Relaxed structures: In5GaAs4Sb2

In In5GaAs4Sb2, one In atom in 10 (site 1 of 5) was replaced by Al or Sn. All runs used one cell of 24 atoms, in which the atoms and the lattice relaxed.

In5GaAs4Sb2 (Pmm2), relaxed in r2SCAN+rVV10:
{"group": "Pmm2", "cell": {"a": 4.354, "b": 4.362, "c": 18.469}, "sites": [["As", "1b", 0, 0.5, 0.1526], ["As", "1b", 0, 0.5, 0.8277], ["As", "1c", 0.5, 0, 0.6888], ["As", "1c", 0.5, 0, 0.9902], ["Ga", "1d", 0.5, 0.5, 0.7583], ["In", "1a", 0, 0, 0.2337], ["In", "1a", 0, 0, 0.607], ["In", "1a", 0, 0, 0.909], ["In", "1d", 0.5, 0.5, 0.0711], ["In", "1d", 0.5, 0.5, 0.4204], ["Sb", "1b", 0, 0.5, 0.5138], ["Sb", "1c", 0.5, 0, 0.3275]]}

In5GaAs4Sb2 (Pmm2), relaxed in HSE06:
{"group": "Pmm2", "cell": {"a": 4.368, "b": 4.376, "c": 18.494}, "sites": [["As", "1b", 0, 0.5, 0.0094], ["As", "1b", 0, 0.5, 0.3124], ["As", "1c", 0.5, 0, 0.1721], ["As", "1c", 0.5, 0, 0.8469], ["Ga", "1d", 0.5, 0.5, 0.2421], ["In", "1a", 0, 0, 0.0905], ["In", "1a", 0, 0, 0.3943], ["In", "1a", 0, 0, 0.765], ["In", "1d", 0.5, 0.5, 0.5796], ["In", "1d", 0.5, 0.5, 0.928], ["Sb", "1b", 0, 0.5, 0.6725], ["Sb", "1c", 0.5, 0, 0.4871]]}

In5GaAs4Sb2 (Pmm2), relaxed in r2SCAN0+SOC:
{"group": "Pmm2", "cell": {"a": 4.334, "b": 4.344, "c": 18.428}, "sites": [["As", "1b", 0, 0.5, 0.0096], ["As", "1b", 0, 0.5, 0.3121], ["As", "1c", 0.5, 0, 0.1722], ["As", "1c", 0.5, 0, 0.8471], ["Ga", "1d", 0.5, 0.5, 0.2419], ["In", "1a", 0, 0, 0.0906], ["In", "1a", 0, 0, 0.3937], ["In", "1a", 0, 0, 0.7654], ["In", "1d", 0.5, 0.5, 0.5796], ["In", "1d", 0.5, 0.5, 0.9283], ["Sb", "1b", 0, 0.5, 0.6727], ["Sb", "1c", 0.5, 0, 0.4869]]}

Al substituting for In (site 1 of 5) in In5GaAs4Sb2 (Pmm2), 1 in 10, relaxed in r2SCAN:
24
Lattice="4.3499 4.352 0 4.3499 -4.352 0 -4.3499 0 -18.4405" pbc="T T T"
As -4.244 0 -18.158
As -0.105 0 -18.158
Al -2.175 0 -16.765
In 2.175 0 -16.77
As 2.175 -2.271 -15.367
As 2.175 2.271 -15.367
Ga 0 -2.176 -14.06
Ga 0 2.176 -14.06
As 0.025 0 -12.757
As 4.325 0 -12.757
In -2.175 0 -11.261
In 2.175 0 -11.202
Sb 2.175 -2.194 -9.491
Sb 2.175 2.194 -9.491
In 4.35 -2.176 -7.752
In 4.35 2.176 -7.752
Sb 0.019 0 -6.017
Sb 4.331 0 -6.017
In 6.525 0 -4.303
In 2.175 0 -4.241
As 2.175 -2.201 -2.755
As 2.175 2.201 -2.755
In 4.35 -2.176 -1.235
In 4.35 2.176 -1.235

Al substituting for In (site 1 of 5) in In5GaAs4Sb2 (Pmm2), 1 in 10, relaxed in PBEsol:
24
Lattice="4.3351 4.3404 0 4.3351 -4.3404 0 -4.3351 0 -18.3426" pbc="T T T"
As -4.235 0 -18.066
As -0.1 0 -18.066
Al -2.168 0 -16.675
In 2.168 0 -16.68
As 2.168 -2.262 -15.281
As 2.168 2.262 -15.281
Ga 0 -2.17 -13.981
Ga 0 2.17 -13.981
As 0.026 0 -12.686
As 4.309 0 -12.686
In -2.168 0 -11.202
In 2.168 0 -11.136
Sb 2.168 -2.191 -9.44
Sb 2.168 2.191 -9.44
In 4.335 -2.17 -7.711
In 4.335 2.17 -7.711
Sb 0.022 0 -5.988
Sb 4.313 0 -5.988
In 6.503 0 -4.286
In 2.168 0 -4.216
As 2.168 -2.197 -2.745
As 2.168 2.197 -2.745
In 4.335 -2.17 -1.231
In 4.335 2.17 -1.231

Al substituting for In (site 1 of 5) in In5GaAs4Sb2 (Pmm2), 1 in 10, relaxed in r2SCAN+rVV10:
24
Lattice="4.3335 4.3305 0 4.3335 -4.3305 0 -4.3335 0 -18.3341" pbc="T T T"
As -4.229 0 -18.051
As -0.104 0 -18.051
Al -2.167 0 -16.667
In 2.167 0 -16.673
As 2.167 -2.259 -15.275
As 2.167 2.259 -15.275
Ga 0 -2.165 -13.979
Ga 0 2.165 -13.979
As 0.027 0 -12.685
As 4.307 0 -12.685
In -2.167 0 -11.202
In 2.167 0 -11.134
Sb 2.167 -2.187 -9.437
Sb 2.167 2.187 -9.437
In 4.333 -2.165 -7.71
In 4.333 2.165 -7.71
Sb 0.023 0 -5.981
Sb 4.311 0 -5.981
In 6.5 0 -4.285
In 2.167 0 -4.214
As 2.167 -2.193 -2.738
As 2.167 2.193 -2.738
In 4.333 -2.165 -1.229
In 4.333 2.165 -1.229

Al substituting for In (site 1 of 5) in In5GaAs4Sb2 (Pmm2), 1 in 10, relaxed in HSE06:
24
Lattice="4.3503 4.3416 0 4.3503 -4.3416 0 -4.3503 0 -18.4351" pbc="T T T"
As -4.249 0 -18.16
As -0.101 0 -18.16
Al -2.175 0 -16.766
In 2.175 0 -16.77
As 2.175 -2.264 -15.361
As 2.175 2.264 -15.361
Ga 0 -2.171 -14.05
Ga 0 2.171 -14.05
As 0.024 0 -12.736
As 4.326 0 -12.736
In -2.175 0 -11.24
In 2.175 0 -11.183
Sb 2.175 -2.189 -9.476
Sb 2.175 2.189 -9.476
In 4.35 -2.171 -7.75
In 4.35 2.171 -7.75
Sb 0.018 0 -6.016
Sb 4.332 0 -6.016
In 2.175 0 -4.258
In 6.525 0 -4.316
As 2.175 -2.194 -2.764
As 2.175 2.194 -2.764
In 4.35 -2.171 -1.249
In 4.35 2.171 -1.249

Al substituting for In (site 1 of 5) in In5GaAs4Sb2 (Pmm2), 1 in 10, relaxed in r2SCAN0+SOC:
24
Lattice="4.3155 4.3113 0 4.3155 -4.3113 0 -4.3155 0 -18.344" pbc="T T T"
As -4.217 0 -18.071
As -0.098 0 -18.071
Al -2.158 0 -16.681
In 2.158 0 -16.685
As 2.158 -2.245 -15.283
As 2.158 2.245 -15.283
Ga 0 -2.156 -13.981
Ga 0 2.156 -13.981
As 0.023 0 -12.678
As 4.292 0 -12.678
In -2.158 0 -11.189
In 2.158 0 -11.135
Sb 2.158 -2.173 -9.433
Sb 2.158 2.173 -9.433
In 4.315 -2.156 -7.711
In 4.315 2.156 -7.711
Sb 0.017 0 -5.987
Sb 4.298 0 -5.987
In 6.473 0 -4.288
In 2.158 0 -4.232
As 2.158 -2.179 -2.749
As 2.158 2.179 -2.749
In 4.315 -2.156 -1.239
In 4.315 2.156 -1.239

Sn substituting for In (site 1 of 5) in In5GaAs4Sb2 (Pmm2), 1 in 10, relaxed in r2SCAN:
24
Lattice="4.409 4.402 0 4.409 -4.402 0 -4.409 0 -18.5444" pbc="T T T"
As 0.029 0 -18.378
As 4.38 0 -18.378
Sn -2.204 0 -16.881
In 2.204 0 -16.843
As 2.204 -2.206 -15.323
As 2.204 2.206 -15.323
Ga 0 -2.201 -14.008
Ga 0 2.201 -14.008
As 0.011 0 -12.763
As 4.398 0 -12.763
In -2.204 0 -11.258
In 2.204 0 -11.235
Sb 2.204 -2.208 -9.525
Sb 2.204 2.208 -9.525
In 4.409 -2.201 -7.803
In 4.409 2.201 -7.803
Sb 0.001 0 -6.076
Sb 4.408 0 -6.076
In 2.204 0 -4.357
In 6.613 0 -4.358
As 2.204 -2.202 -2.84
As 2.204 2.202 -2.84
In 4.409 -2.201 -1.355
In 4.409 2.201 -1.355

Sn substituting for In (site 1 of 5) in In5GaAs4Sb2 (Pmm2), 1 in 10, relaxed in PBEsol:
24
Lattice="4.3988 4.3806 0 4.3988 -4.3806 0 -4.3988 0 -18.4276" pbc="T T T"
As 0.019 0 -18.258
As 4.38 0 -18.258
Sn -2.199 0 -16.764
In 2.199 0 -16.735
As 2.199 -2.194 -15.219
As 2.199 2.194 -15.219
Ga 0 -2.19 -13.932
Ga 0 2.19 -13.932
As 0.015 0 -12.684
As 4.384 0 -12.684
In -2.199 0 -11.196
In 2.199 0 -11.163
Sb 2.199 -2.2 -9.463
Sb 2.199 2.2 -9.463
In 4.399 -2.19 -7.758
In 4.399 2.19 -7.758
Sb 0.006 0 -6.038
Sb 4.392 0 -6.038
In 2.199 0 -4.323
In 6.598 0 -4.342
As 2.199 -2.198 -2.819
As 2.199 2.198 -2.819
In 4.399 -2.19 -1.347
In 4.399 2.19 -1.347

Sn substituting for In (site 1 of 5) in In5GaAs4Sb2 (Pmm2), 1 in 10, relaxed in r2SCAN+rVV10:
24
Lattice="4.3858 4.3886 0 4.3858 -4.3886 0 -4.3858 0 -18.4287" pbc="T T T"
As 0.028 0 -18.261
As 4.357 0 -18.261
Sn -2.193 0 -16.771
In 2.193 0 -16.73
As 2.193 -2.201 -15.224
As 2.193 2.201 -15.224
Ga 0 -2.194 -13.916
Ga 0 2.194 -13.916
As 0.013 0 -12.692
As 4.373 0 -12.692
In -2.193 0 -11.196
In 2.193 0 -11.169
Sb 2.193 -2.202 -9.472
Sb 2.193 2.202 -9.472
In 4.386 -2.194 -7.757
In 4.386 2.194 -7.757
Sb 0.002 0 -6.041
Sb 4.384 0 -6.041
In 2.193 0 -4.327
In 6.579 0 -4.329
As 2.193 -2.195 -2.821
As 2.193 2.195 -2.821
In 4.386 -2.194 -1.342
In 4.386 2.194 -1.342

Sn substituting for In (site 1 of 5) in In5GaAs4Sb2 (Pmm2), 1 in 10, relaxed in HSE06:
24
Lattice="4.4013 4.3997 0 4.4013 -4.3997 0 -4.4013 0 -18.5766" pbc="T T T"
As 0.015 0 -18.414
As 4.386 0 -18.414
Sn -2.201 0 -16.899
In 2.201 0 -16.879
As 2.201 -2.2 -15.359
As 2.201 2.2 -15.359
Ga 0 -2.2 -14.032
Ga 0 2.2 -14.032
As 0.007 0 -12.769
As 4.394 0 -12.769
In -2.201 0 -11.257
In 2.201 0 -11.246
Sb 2.201 -2.202 -9.531
Sb 2.201 2.202 -9.531
In 4.401 -2.2 -7.814
In 4.401 2.2 -7.814
Sb -0.001 0 -6.091
Sb 4.402 0 -6.091
In 2.201 0 -4.375
In 6.602 0 -4.374
As 2.201 -2.202 -2.859
As 2.201 2.202 -2.859
In 4.401 -2.2 -1.365
In 4.401 2.2 -1.365
